Computed properties of In3Ga5Sb8 (P3m1)

This crystal was derived from In3Ga5N8 (P3m1; itself made from GaN by substitution) by replacing N by Sb.

We optimised the atoms and lattice with plane-wave PBE in VASP, keeping the symmetry. For comparison we relaxed it with the machine-learned potential PET-MAD-S 1.6.

Computing times, on virtual CPUs of a shared server
Method | k-points | Work | Runs | Total CPU time
PBE (VASP) | 6×6×1 to 8×8×1 | 4 cells of 16 atoms, relaxed | 25 | 91 min
PET-MAD-S 1.6 | n/a | 4 cells of 16 atoms, relaxed, some with phonons and elastic constants | 239 | 2.8 min
This crystal was computed as one of a series. A total includes any relaxation, mostly from another method's geometry, and further runs for band edges, spin states, other properties or references, whose cells and meshes can differ.

The crystal is trigonal (P3m1). Its primitive cell in POSCAR format:
In3Ga5Sb8
1.0
4.5011 0 0
-2.2505 3.898 0
0 0 29.625
Sb Ga In
8 5 3
Direct
0 0 0.2146
0.6667 0.3333 0.0946
0 0 0.4675
0.6667 0.3333 0.3346
0 0 0.7211
0.6667 0.3333 0.6009
0 0 0.9743
0.6667 0.3333 0.8408
0 0 0.123
0.6667 0.3333 0.2433
0 0 0.6295
0.6667 0.3333 0.7497
0.6667 0.3333 0.0031
0 0 0.3712
0.6667 0.3333 0.5041
0 0 0.8775

In has 4 Sb at 2.82 to 2.87 Å; Ga has 4 Sb at 2.70 to 2.74 Å.

At 0 K, PET-MAD-S 1.6 finds no imaginary vibration in a supercell of 64 atoms.

Method | Formation energy (eV/atom) | Volume per atom (Å³) | Bulk modulus (GPa)
PBE | −0.113 | 32.49 | n/a
PET-MAD-S 1.6 | −0.205 | 31.20 | 45

It has no band gap in PBE. mBJ in the program VASP has no result, as it failed a test of convergence.